Relaxed structures: AlAs

In AlAs, one Al atom in 16 was replaced by Be, Mg or Cd. All runs used one cell of 32 atoms, in which the atoms and the lattice relaxed.

Be substituting for Al in AlAs (F-43m), 1 in 16, relaxed in PBEsol (GPAW):
{"group": "I-43m", "cell": {"a": 11.303}, "sites": [["Al", "6b", 0, 0, 0.5], ["Al", "24g", 0.002, 0.2468, 0.2468], ["As", "8c", 0.1164, 0.1164, 0.1164], ["As", "24g", 0.1252, 0.3741, 0.3741], ["Be", "2a", 0, 0, 0]]}

Mg substituting for Al in AlAs (F-43m), 1 in 16, relaxed in PBEsol (GPAW):
{"group": "I-43m", "cell": {"a": 11.404}, "sites": [["Al", "6b", 0, 0, 0.5], ["Al", "24g", 0.0018, 0.251, 0.251], ["As", "8c", 0.1299, 0.1299, 0.1299], ["As", "24g", 0.1238, 0.1238, 0.6259], ["Mg", "2a", 0, 0, 0]]}

Cd substituting for Al in AlAs (F-43m), 1 in 16, relaxed in PBEsol (GPAW):
{"group": "I-43m", "cell": {"a": 11.408}, "sites": [["Al", "6b", 0, 0, 0.5], ["Al", "24g", 0.0013, 0.2512, 0.2512], ["As", "8c", 0.1309, 0.1309, 0.1309], ["As", "24g", 0.1238, 0.1238, 0.6258], ["Cd", "2a", 0, 0, 0]]}
